Relaxed structures: V2FeIr9

One point defect at a time was put into V2FeIr9: Fe-on-V antisite; Ir vacancy (site 1 of 4); Ir vacancy (site 2 of 4). The perfect cell has 48 atoms. Its lattice was held, and the atoms relaxed.

V2FeIr9 (P4/mmm), spin-polarized, not the ground state, relaxed in PBEsol:
{"group": "P4/mmm", "cell": {"a": 3.789, "c": 11.366}, "sites": [["Fe", "1a", 0, 0, 0], ["Ir", "1c", 0.5, 0.5, 0], ["Ir", "2e", 0, 0.5, 0.5], ["Ir", "2h", 0.5, 0.5, 0.3338], ["Ir", "4i", 0, 0.5, 0.1682], ["V", "2g", 0, 0, 0.3302]]}

A neutral Fe-on-V antisite in V2FeIr9 (P4/mmm), 48-atom cell, spin-polarized, not the ground state, relaxed in PBEsol:
{"group": "I4mm", "cell": {"a": 7.579, "c": 22.733}, "sites": [["Fe", "2a", 0, 0, 0.1661], ["Fe", "2a", 0, 0, 0.4996], ["Fe", "2a", 0, 0, 0], ["Fe", "4b", 0, 0.5, 0.0007], ["Ir", "8c", 0.2489, 0.2489, 0.6669], ["Ir", "8c", 0.2499, 0.2499, 0.5], ["Ir", "8c", 0.25, 0.25, 0.8332], ["Ir", "8d", 0, 0.2497, 0.5839], ["Ir", "8d", 0, 0.2498, 0.0838], ["Ir", "8d", 0, 0.2498, 0.416], ["Ir", "8d", 0, 0.2499, 0.916], ["Ir", "8d", 0, 0.2499, 0.7502], ["Ir", "8d", 0, 0.2502, 0.2501], ["V", "2a", 0, 0, 0.3348], ["V", "2a", 0, 0, 0.6649], ["V", "2a", 0, 0, 0.8348], ["V", "4b", 0, 0.5, 0.165], ["V", "4b", 0, 0.5, 0.334]]}

A neutral Fe-on-V antisite in V2FeIr9 (P4/mmm), 48-atom cell, spin-polarized, not the ground state, relaxed in r2SCAN:
{"group": "I4mm", "cell": {"a": 7.62, "c": 22.864}, "sites": [["Fe", "2a", 0, 0, 0.0002], ["Fe", "2a", 0, 0, 0.1666], ["Fe", "2a", 0, 0, 0.4996], ["Fe", "4b", 0, 0.5, 0.0004], ["Ir", "8c", 0.2483, 0.2483, 0.6673], ["Ir", "8c", 0.2497, 0.2497, 0.4999], ["Ir", "8c", 0.2499, 0.2499, 0.833], ["Ir", "8d", 0, 0.2496, 0.5846], ["Ir", "8d", 0, 0.2497, 0.7503], ["Ir", "8d", 0, 0.2497, 0.4152], ["Ir", "8d", 0, 0.2499, 0.9154], ["Ir", "8d", 0, 0.2507, 0.0842], ["Ir", "8d", 0, 0.2513, 0.2505], ["V", "2a", 0, 0, 0.3347], ["V", "2a", 0, 0, 0.6645], ["V", "2a", 0, 0, 0.8352], ["V", "4b", 0, 0.5, 0.1647], ["V", "4b", 0, 0.5, 0.3341]]}

A neutral Ir vacancy (site 1 of 4) in V2FeIr9 (P4/mmm), 48-atom cell, spin-polarized, not the ground state, relaxed in PBEsol:
{"group": "I4/mmm", "cell": {"a": 7.579, "c": 22.733}, "sites": [["Fe", "8h", 0.2467, 0.2467, 0], ["Ir", "2b", 0, 0, 0.5], ["Ir", "4c", 0, 0.5, 0], ["Ir", "4e", 0, 0, 0.1657], ["Ir", "4e", 0, 0, 0.3329], ["Ir", "8g", 0, 0.5, 0.1659], ["Ir", "16n", 0, 0.2488, 0.0833], ["Ir", "16n", 0, 0.2493, 0.4163], ["Ir", "16n", 0, 0.2504, 0.2495], ["V", "16m", 0.25, 0.25, 0.1648]]}

A neutral Ir vacancy (site 1 of 4) in V2FeIr9 (P4/mmm), 48-atom cell, spin-polarized, not the ground state, relaxed in r2SCAN:
{"group": "I4/mmm", "cell": {"a": 7.62, "c": 22.864}, "sites": [["Fe", "8h", 0.2455, 0.2455, 0.5], ["Ir", "2a", 0, 0, 0], ["Ir", "4c", 0, 0.5, 0], ["Ir", "4e", 0, 0, 0.1674], ["Ir", "4e", 0, 0, 0.334], ["Ir", "8g", 0, 0.5, 0.1665], ["Ir", "16n", 0, 0.2493, 0.0844], ["Ir", "16n", 0, 0.2496, 0.4155], ["Ir", "16n", 0, 0.2502, 0.2504], ["V", "16m", 0.2499, 0.2499, 0.1646]]}

A neutral Ir vacancy (site 2 of 4) in V2FeIr9 (P4/mmm), 48-atom cell, spin-polarized, not the ground state, relaxed in PBEsol:
{"group": "Immm", "cell": {"a": 7.579, "b": 7.579, "c": 22.733}, "sites": [["Fe", "8m", 0.2492, 0, 0.25], ["Ir", "2b", 0, 0.5, 0.5], ["Ir", "2c", 0, 0, 0.5], ["Ir", "2d", 0, 0.5, 0], ["Ir", "4i", 0, 0, 0.165], ["Ir", "4i", 0, 0, 0.3334], ["Ir", "4j", 0, 0.5, 0.1644], ["Ir", "4j", 0, 0.5, 0.3349], ["Ir", "8l", 0, 0.2475, 0.082], ["Ir", "8l", 0, 0.2493, 0.4167], ["Ir", "8l", 0, 0.252, 0.2497], ["Ir", "8n", 0.2478, 0.2487, 0], ["Ir", "16o", 0.25, 0.2501, 0.1658], ["V", "8m", 0.2485, 0, 0.0839], ["V", "8m", 0.2492, 0, 0.4149]]}

A neutral Ir vacancy (site 2 of 4) in V2FeIr9 (P4/mmm), 48-atom cell, spin-polarized, not the ground state, relaxed in r2SCAN:
{"group": "Immm", "cell": {"a": 7.62, "b": 7.62, "c": 22.864}, "sites": [["Fe", "8m", 0.2492, 0.5, 0.25], ["Ir", "2a", 0, 0, 0], ["Ir", "2c", 0, 0, 0.5], ["Ir", "2d", 0, 0.5, 0], ["Ir", "4i", 0, 0, 0.1644], ["Ir", "4i", 0, 0, 0.3366], ["Ir", "4j", 0, 0.5, 0.1659], ["Ir", "4j", 0, 0.5, 0.3358], ["Ir", "8l", 0, 0.2478, 0.2503], ["Ir", "8l", 0, 0.2508, 0.083], ["Ir", "8l", 0, 0.2528, 0.4185], ["Ir", "8n", 0.2481, 0.2511, 0.5], ["Ir", "16o", 0.25, 0.2499, 0.335], ["V", "8m", 0.2488, 0.5, 0.0854], ["V", "8m", 0.2492, 0.5, 0.4157]]}
